Relaxed structures: MoNiAs

Films of MoNiAs with (10-10) faces were cut to different thicknesses. Each has the bulk's composition, and bare surfaces. Indices refer to the conventional cell of the ordered crystal (P-62m). The in-plane lattice was held at the bulk's, and all atoms relaxed.

The (10-10) surface of MoNiAs (P-62m), 5.2 Å film, relaxed in r2SCAN:
9
Lattice="3.8859 0 0 0 5.9769 0 0 0 17.3368" pbc="T T F"
As 1.943 0.087 6.677
Mo 0 4.455 6.821
Ni 1.943 2.224 7.422
Mo 0 0.171 8.668
As 0 2.802 8.668
Ni 1.943 4.415 8.668
Ni 1.943 2.224 9.915
Mo 0 4.455 10.516
As 1.943 0.087 10.66

The (10-10) surface of MoNiAs (P-62m), 5.2 Å film, relaxed in PBEsol:
9
Lattice="3.855 0 0 0 5.9571 0 0 0 17.3368" pbc="T T F"
As 1.928 0.081 6.71
Mo 0 4.416 6.822
Ni 1.928 2.23 7.415
Mo 0 0.186 8.668
As 0 2.788 8.668
Ni 1.928 4.422 8.668
Ni 1.928 2.23 9.922
Mo 0 4.416 10.515
As 1.928 0.081 10.627

The (10-10) surface of MoNiAs (P-62m), 10.3 Å film, relaxed in r2SCAN:
18
Lattice="3.8859 0 0 0 5.9769 0 0 0 22.4982" pbc="T T F"
As 1.943 0.188 6.585
Mo 0 4.515 6.792
Ni 1.943 2.269 7.437
Mo 0 0.304 8.54
As 0 2.887 8.62
Ni 1.943 4.461 8.624
Ni 1.943 2.185 9.968
As 1.943 5.923 10.375
Mo 0 4.164 10.782
Mo 0 1.176 11.716
As 1.943 2.934 12.123
Ni 1.943 5.174 12.53
Ni 1.943 1.472 13.874
As 0 5.876 13.878
Mo 0 3.293 13.959
Ni 1.943 5.258 15.061
Mo 0 1.526 15.706
As 1.943 3.176 15.913

The (10-10) surface of MoNiAs (P-62m), 10.3 Å film, relaxed in PBEsol:
18
Lattice="3.855 0 0 0 5.9571 0 0 0 22.4982" pbc="T T F"
As 1.928 0.167 6.652
Mo 0 4.46 6.801
Ni 1.928 2.284 7.427
Mo 0 0.332 8.561
As 0 2.882 8.645
Ni 1.928 4.455 8.629
Ni 1.928 2.177 9.961
As 1.928 5.901 10.381
Mo 0 4.15 10.803
Mo 0 1.171 11.695
As 1.928 2.922 12.117
Ni 1.928 5.155 12.537
Ni 1.928 1.477 13.869
Mo 0 3.311 13.937
As 0 5.86 13.853
Ni 1.928 5.263 15.071
Mo 0 1.481 15.697
As 1.928 3.145 15.846

The (10-10) surface of MoNiAs (P-62m), 15.5 Å film, relaxed in r2SCAN:
27
Lattice="3.8859 0 0 0 5.9769 0 0 0 27.6596" pbc="T T F"
As 1.943 0.234 6.552
Mo 0 4.559 6.787
Ni 1.943 2.303 7.426
Mo 0 0.342 8.518
As 0 2.922 8.615
Ni 1.943 4.485 8.616
Ni 1.943 2.202 9.955
As 1.943 5.937 10.356
Mo 0 4.203 10.808
Mo 0 1.174 11.687
As 1.943 2.94 12.1
Ni 1.943 5.184 12.542
Ni 1.943 1.418 13.83
Mo 0 3.386 13.83
As 0 5.901 13.83
Ni 1.943 5.184 15.118
As 1.943 2.94 15.56
Mo 0 1.174 15.973
Mo 0 4.203 16.852
As 1.943 5.937 17.304
Ni 1.943 2.202 17.705
As 0 2.922 19.045
Ni 1.943 4.485 19.043
Mo 0 0.342 19.142
Ni 1.943 2.303 20.233
Mo 0 4.559 20.873
As 1.943 0.234 21.108

The (10-10) surface of MoNiAs (P-62m), 15.5 Å film, relaxed in PBEsol:
27
Lattice="3.855 0 0 0 5.9571 0 0 0 27.6596" pbc="T T F"
As 1.928 0.205 6.641
Mo 0 4.498 6.803
Ni 1.928 2.317 7.425
Mo 0 0.364 8.555
As 0 2.913 8.647
Ni 1.928 4.48 8.63
Ni 1.928 2.195 9.957
As 1.928 5.917 10.373
Mo 0 4.19 10.825
Mo 0 1.177 11.684
As 1.928 2.931 12.105
Ni 1.928 5.171 12.549
Ni 1.928 1.414 13.83
Mo 0 3.381 13.83
As 0 5.889 13.83
Ni 1.928 5.171 15.11
As 1.928 2.931 15.554
Mo 0 1.177 15.976
Mo 0 4.19 16.834
As 1.928 5.917 17.287
Ni 1.928 2.195 17.703
As 0 2.913 19.013
Ni 1.928 4.48 19.03
Mo 0 0.364 19.104
Ni 1.928 2.317 20.234
Mo 0 4.498 20.857
As 1.928 0.205 21.019

The (10-10) surface of MoNiAs (P-62m), 20.6 Å film, relaxed in r2SCAN:
36
Lattice="3.8859 0 0 0 5.9769 0 0 0 32.821" pbc="T T F"
As 1.943 0.251 6.541
Mo 0 4.577 6.778
Ni 1.943 2.317 7.42
Mo 0 0.357 8.508
As 0 2.939 8.606
Ni 1.943 4.5 8.608
Ni 1.943 2.217 9.948
As 1.943 5.953 10.345
Mo 0 4.224 10.801
Mo 0 1.181 11.685
As 1.943 2.959 12.088
Ni 1.943 5.202 12.535
Ni 1.943 1.432 13.814
Mo 0 3.415 13.832
As 0 5.924 13.835
Ni 1.943 5.189 15.1
As 1.943 2.936 15.546
Mo 0 1.21 16.001
Mo 0 4.198 16.821
As 1.943 5.924 17.275
Ni 1.943 2.2 17.721
Mo 0 0.426 18.989
As 0 2.936 18.986
Ni 1.943 4.42 19.007
Ni 1.943 2.213 20.286
As 1.943 5.947 20.733
Mo 0 4.169 21.136
Mo 0 1.236 22.02
As 1.943 2.965 22.476
Ni 1.943 5.206 22.873
Ni 1.943 1.512 24.213
As 0 5.927 24.215
Mo 0 3.345 24.313
Ni 1.943 5.305 25.401
Mo 0 1.589 26.043
As 1.943 3.239 26.28

The (10-10) surface of MoNiAs (P-62m), 20.6 Å film, relaxed in PBEsol:
36
Lattice="3.855 0 0 0 5.9571 0 0 0 32.821" pbc="T T F"
As 1.928 0.221 6.641
Mo 0 4.513 6.804
Ni 1.928 2.332 7.427
Mo 0 0.378 8.555
As 0 2.928 8.648
Ni 1.928 4.495 8.63
Ni 1.928 2.209 9.958
As 1.928 5.933 10.372
Mo 0 4.208 10.827
Mo 0 1.187 11.688
As 1.928 2.948 12.103
Ni 1.928 5.186 12.551
Ni 1.928 1.427 13.825
Mo 0 3.405 13.84
As 0 5.909 13.838
Ni 1.928 5.176 15.103
As 1.928 2.929 15.549
Mo 0 1.209 16.003
Mo 0 4.187 16.818
As 1.928 5.908 17.272
Ni 1.928 2.197 17.718
Mo 0 0.427 18.981
As 0 2.931 18.983
Ni 1.928 4.405 18.996
Ni 1.928 2.208 20.27
As 1.928 5.926 20.718
Mo 0 4.166 21.133
Mo 0 1.229 21.994
As 1.928 2.954 22.449
Ni 1.928 5.188 22.863
Ni 1.928 1.516 24.191
As 0 5.907 24.173
Mo 0 3.357 24.266
Ni 1.928 5.311 25.394
Mo 0 1.535 26.017
As 1.928 3.199 26.18
